Relaxed structures: K2ZrTaO6

In K2ZrTaO6, every O atom was replaced by C, N or S. Each began in the structure of K2ZrTaO6, and the atoms and the lattice relaxed within its symmetry.

K2ZrTaO6 (Fm-3m), relaxed in N12 (VASP):
{"group": "Fm-3m", "cell": {"a": 8.123}, "sites": [["K", "8c", 0.25, 0.25, 0.25], ["O", "24e", 0, 0, 0.2566], ["Ta", "4b", 0, 0, 0.5], ["Zr", "4a", 0, 0, 0]]}

K2ZrTaO6 (Fm-3m), relaxed in LDA (VASP):
{"group": "Fm-3m", "cell": {"a": 8.098}, "sites": [["K", "8c", 0.25, 0.25, 0.25], ["O", "24e", 0, 0, 0.2561], ["Ta", "4b", 0, 0, 0.5], ["Zr", "4a", 0, 0, 0]]}

K2ZrTaC6 (Fm-3m), relaxed in PBEsol (our DFT code):
{"group": "Fm-3m", "cell": {"a": 8.65}, "sites": [["C", "24e", 0, 0, 0.2576], ["K", "8c", 0.25, 0.25, 0.25], ["Ta", "4b", 0, 0, 0.5], ["Zr", "4a", 0, 0, 0]]}

K2ZrTaC6 (Fm-3m), relaxed in LDA (VASP):
{"group": "Fm-3m", "cell": {"a": 8.581}, "sites": [["C", "24e", 0, 0, 0.2572], ["K", "8c", 0.25, 0.25, 0.25], ["Ta", "4b", 0, 0, 0.5], ["Zr", "4a", 0, 0, 0]]}

K2ZrTaC6 (Fm-3m), relaxed in HSE06 (our DFT code):
{"group": "Fm-3m", "cell": {"a": 8.765}, "sites": [["C", "24e", 0, 0, 0.2581], ["K", "8c", 0.25, 0.25, 0.25], ["Ta", "4b", 0, 0, 0.5], ["Zr", "4a", 0, 0, 0]]}

K2ZrTaN6 (Fm-3m), relaxed in PBEsol (our DFT code):
{"group": "Fm-3m", "cell": {"a": 8.391}, "sites": [["K", "8c", 0.25, 0.25, 0.25], ["N", "24e", 0, 0, 0.2571], ["Ta", "4b", 0, 0, 0.5], ["Zr", "4a", 0, 0, 0]]}

K2ZrTaN6 (Fm-3m), relaxed in LDA (VASP):
{"group": "Fm-3m", "cell": {"a": 8.327}, "sites": [["K", "8c", 0.25, 0.25, 0.25], ["N", "24e", 0, 0, 0.2567], ["Ta", "4b", 0, 0, 0.5], ["Zr", "4a", 0, 0, 0]]}

K2ZrTaN6 (Fm-3m), relaxed in HSE06 (our DFT code):
{"group": "Fm-3m", "cell": {"a": 8.452}, "sites": [["K", "8c", 0.25, 0.25, 0.25], ["N", "24e", 0, 0, 0.2576], ["Ta", "4b", 0, 0, 0.5], ["Zr", "4a", 0, 0, 0]]}

K2ZrTaS6 (Fm-3m), unstable to distortion according to a learned potential, relaxed in PBEsol (our DFT code):
{"group": "Fm-3m", "cell": {"a": 9.797}, "sites": [["K", "8c", 0.25, 0.25, 0.25], ["S", "24e", 0, 0, 0.2549], ["Ta", "4b", 0, 0, 0.5], ["Zr", "4a", 0, 0, 0]]}

K2ZrTaS6 (Fm-3m), unstable to distortion according to a learned potential, relaxed in N12 (VASP):
{"group": "Fm-3m", "cell": {"a": 9.76}, "sites": [["K", "8c", 0.25, 0.25, 0.25], ["S", "24e", 0, 0, 0.2552], ["Ta", "4b", 0, 0, 0.5], ["Zr", "4a", 0, 0, 0]]}

K2ZrTaS6 (Fm-3m), unstable to distortion according to a learned potential, relaxed in LDA (VASP):
{"group": "Fm-3m", "cell": {"a": 9.725}, "sites": [["K", "8c", 0.25, 0.25, 0.25], ["S", "24e", 0, 0, 0.2546], ["Ta", "4b", 0, 0, 0.5], ["Zr", "4a", 0, 0, 0]]}

K2ZrTaS6 (Fm-3m), unstable to distortion according to a learned potential, relaxed in HSE06 (our DFT code):
{"group": "Fm-3m", "cell": {"a": 9.852}, "sites": [["K", "8c", 0.25, 0.25, 0.25], ["S", "24e", 0, 0, 0.2552], ["Ta", "4b", 0, 0, 0.5], ["Zr", "4a", 0, 0, 0]]}

K2ZrTaC6 (Fm-3m), held on the lattice of K2ZrTaO6, relaxed in r2SCAN (our DFT code):
{"group": "Fm-3m", "cell": {"a": 8.174}, "sites": [["C", "24e", 0, 0, 0.256], ["K", "8c", 0.25, 0.25, 0.25], ["Ta", "4b", 0, 0, 0.5], ["Zr", "4a", 0, 0, 0]]}

K2ZrTaC6 (Fm-3m), held on the lattice of K2ZrTaO6, relaxed in PBEsol (our DFT code):
{"group": "Fm-3m", "cell": {"a": 8.153}, "sites": [["C", "24e", 0, 0, 0.2555], ["K", "8c", 0.25, 0.25, 0.25], ["Ta", "4b", 0, 0, 0.5], ["Zr", "4a", 0, 0, 0]]}

K2ZrTaC6 (Fm-3m), held on the lattice of K2ZrTaO6, relaxed in LDA (VASP):
{"group": "Fm-3m", "cell": {"a": 8.098}, "sites": [["C", "24e", 0, 0, 0.2552], ["K", "8c", 0.25, 0.25, 0.25], ["Ta", "4b", 0, 0, 0.5], ["Zr", "4a", 0, 0, 0]]}

K2ZrTaC6 (Fm-3m), held on the lattice of K2ZrTaO6, relaxed in HSE06 (our DFT code):
{"group": "Fm-3m", "cell": {"a": 8.162}, "sites": [["C", "24e", 0, 0, 0.2559], ["K", "8c", 0.25, 0.25, 0.25], ["Ta", "4b", 0, 0, 0.5], ["Zr", "4a", 0, 0, 0]]}
